Crystal record: MnFeCo2 (Imm2)

The starting structure is that of Fe (Im-3m), with 1/2 of the Fe replaced by Co and 1/4 of the Fe replaced by Mn in one ordered arrangement.

Method
The geometry is from PBEsol (Quantum ESPRESSO, 40 Ry cutoff) under symmetry constraints. Values from the machine-learned potential MACE-MPA-0 follow a separate relaxation.

Computing times, on virtual CPUs of a shared server
Method | k-points | One run
PBEsol (Quantum ESPRESSO) | 14×14×14 | 2.9 min on 16 CPUs
MACE-MPA-0 | n/a | under 1 s on 1 CPU
One run is the wall time to compute the 4-atom cell from scratch, at fixed geometry with those k-points, plus any analysis of its bands, orbitals and charges, which differs between methods.

The density of states is a broadened average over interpolated bands, and can be 20% or more from the value at the Fermi level itself. The formation energy's elemental references include antiferromagnetic fcc Mn. The Fermi velocity is from interpolated bands, which at times puts it 10 to 20% too low. The spins were started parallel, and another order may lie lower.

Structure
The crystal is orthorhombic (Imm2). Its primitive cell in POSCAR format:
MnFeCo2
1.0
-2.8008 0 0
0 3.9624 0
1.4004 -1.9812 -4.0191
Mn Fe Co
1 1 2
Direct
0.7483 0.2483 0.4965
0.5044 0.5044 0.0089
0.9976 0.9976 0.9952
0.2497 0.7497 0.4994

Stability
At 0 K, MACE-MPA-0 finds no imaginary vibration in a supercell of 64 atoms. In PBEsol it is unstable against its elements.

Properties
Property | Method and value
Formation energy (eV/atom) | PBEsol gives 0.055, MACE-MPA-0 gives 0.039
Spin moment per atom (μB) | PBEsol gives 2.23
Volume per atom (Å³) | PBEsol gives 11.15, MACE-MPA-0 gives 11.57
Bulk modulus (GPa) | MACE-MPA-0 gives 143
Density of states at E_F (states/eV per atom) | PBEsol gives 0.81
Mean Fermi velocity (10⁵ m/s) | PBEsol gives 3.1

It has no band gap in PBEsol, and the states at the Fermi level are mainly Co d, Mn d and Fe d. In VASP, PBEsol gives a density of states at E_F of 0.93 states/eV per atom. The force field MEAM disagrees on the bulk modulus, giving 192 GPa.